Triclinic GeC2N2S2 from first principles

GeC2N2S2 was built from SnC2N2S2 (P-1) by replacing Sn by Ge.

The geometry is from r2SCAN+rVV10 (our DFT code, 500 eV cutoff) under symmetry constraints. Single-point runs followed with the hybrid HSE06 (our DFT code) and the hybrid DD-r2SCANH+SOC (our DFT code). Values from rVV10 (our DFT code) follow a separate relaxation.

Computing times, on virtual CPUs of a shared AMD EPYC server
Method | k-points | One run
r2SCAN+rVV10 (our DFT code) | 5×4×3 | 77 s on 1 CPU
rVV10 (our DFT code) | 5×4×3 | 40 s on 1 CPU
r2SCAN (VASP) | 5×4×3 | not given
HSE06 (our DFT code) | 3×3×2 | 58 s on 1 CPU
DD-r2SCANH+SOC (our DFT code) | 3×3×2 | 2.2 min on 4 CPUs
One run is the wall time to compute the 14-atom cell from scratch, at fixed geometry with those k-points, plus any analysis of its bands, orbitals and charges, which differs between methods. One run of DD-r2SCANH+SOC (our DFT code) leaves out the run for its permittivity.

An atom moved by 0.9 Å as the cell relaxed, so its bonds may not be those that it was built with. The cell's proportions changed by 26% as it relaxed. Relaxed with rVV10 (VASP) in place of rVV10 (our DFT code), this cell has proportions that differ by 2%, so its geometry is uncertain. The formation energy's elemental references include diamond-cubic C and the S8 molecule. DD-r2SCANH is a dielectric-dependent global hybrid on r2SCAN, whose share of exact exchange is 1/ε∞. By the cell's electronic permittivity in r2SCAN, 1/ε∞ is 22.8%.

The crystal is triclinic, P-1 (No. 2), with a = 4.602 Å, b = 5.561 Å, c = 10.647 Å, α = 101.1°, β = 90.3°, γ = 95.5°. Its sites are C 2i (0.223, 0.501, 0.1319), 2i (0.237, 0.217, 0.4849); N 2i (0.214, 0.086, 0.3828), 2i (0.175, 0.708, 0.1627); S 2i (0.307, 0.223, 0.0909), 2i (0.281, 0.390, 0.6241); Ge 2i (0.066, 0.034, 0.7605).

At 0 K, r2SCAN+rVV10 finds no imaginary vibration at the zone centre. In r2SCAN+rVV10 it is unstable against its elements.

Property | Method and value
Band gap (eV) | r2SCAN+rVV10 gives 2.29, HSE06 gives 2.89, rVV10 gives 2.11, DD-r2SCANH+SOC gives 3.60
Formation energy (eV/atom) | r2SCAN+rVV10 gives 0.163, rVV10 gives 0.080
Volume per atom (Å³) | r2SCAN+rVV10 gives 19.00, rVV10 gives 19.02
Bulk modulus (GPa) | rVV10 gives 14
Harmonic-mean electron mass (m_e) | r2SCAN+rVV10 gives 0.943, rVV10 gives 1.138
Shear modulus (GPa) | rVV10 gives 6

In r2SCAN+rVV10 the conduction edge is mainly Ge p and C p.